Relaxed structures: Ti8C5

Biaxial strain was applied to Ti8C5 in the (0001) plane. Positive strain is tensile. The atoms and the rest of the lattice relaxed, so that the only stress is the imposed one.

Ti8C5 (R-3m), -1.5% biaxial strain in the (0001) plane, relaxed in r2SCAN (VASP):
{"group": "R-3m", "cell": {"a": 6.035, "c": 14.978}, "sites": [["C", "3a", 0, 0, 0], ["C", "3b", 0, 0, 0.5], ["C", "9d", 0, 0.5, 0.5], ["Ti", "6c", 0, 0, 0.2442], ["Ti", "18h", 0.0076, 0.5038, 0.754]]}

Ti8C5 (R-3m), -1.5% biaxial strain in the (0001) plane, relaxed in PBEsol (VASP):
{"group": "R-3m", "cell": {"a": 5.985, "c": 14.852}, "sites": [["C", "3a", 0, 0, 0], ["C", "3b", 0, 0, 0.5], ["C", "9d", 0, 0.5, 0.5], ["Ti", "6c", 0, 0, 0.2447], ["Ti", "18h", 0.0074, 0.5037, 0.7539]]}

Ti8C5 (R-3m), +1.5% biaxial strain in the (0001) plane, relaxed in r2SCAN (VASP):
{"group": "R-3m", "cell": {"a": 6.219, "c": 14.749}, "sites": [["C", "3a", 0, 0, 0], ["C", "3b", 0, 0, 0.5], ["C", "9d", 0, 0.5, 0.5], ["Ti", "6c", 0, 0, 0.2445], ["Ti", "18h", 0.0106, 0.5053, 0.7545]]}

Ti8C5 (R-3m), +3% biaxial strain in the (0001) plane, relaxed in r2SCAN (VASP):
{"group": "R-3m", "cell": {"a": 6.311, "c": 14.634}, "sites": [["C", "3a", 0, 0, 0], ["C", "3b", 0, 0, 0.5], ["C", "9d", 0, 0.5, 0.5], ["Ti", "6c", 0, 0, 0.2448], ["Ti", "18h", 0.0123, 0.5061, 0.7548]]}

Ti8C5 (R-3m), +3% biaxial strain in the (0001) plane, relaxed in PBEsol (VASP):
{"group": "R-3m", "cell": {"a": 6.259, "c": 14.483}, "sites": [["C", "3a", 0, 0, 0], ["C", "3b", 0, 0, 0.5], ["C", "9d", 0, 0.5, 0.5], ["Ti", "6c", 0, 0, 0.2452], ["Ti", "18h", 0.0121, 0.506, 0.7548]]}

Ti8C5 (R-3m), +3% biaxial strain in the (0001) plane, other dimensions held, relaxed in r2SCAN (VASP):
{"group": "R-3m", "cell": {"a": 6.311, "c": 14.865}, "sites": [["C", "3a", 0, 0, 0], ["C", "3b", 0, 0, 0.5], ["C", "9d", 0, 0.5, 0.5], ["Ti", "6c", 0, 0, 0.2438], ["Ti", "18h", 0.0125, 0.5062, 0.7553]]}

Ti8C5 (R-3m), +3% biaxial strain in the (0001) plane, other dimensions held, relaxed in PBEsol (VASP):
{"group": "R-3m", "cell": {"a": 6.259, "c": 14.729}, "sites": [["C", "3a", 0, 0, 0], ["C", "3b", 0, 0, 0.5], ["C", "9d", 0, 0.5, 0.5], ["Ti", "6c", 0, 0, 0.2441], ["Ti", "18h", 0.0124, 0.5062, 0.7552]]}
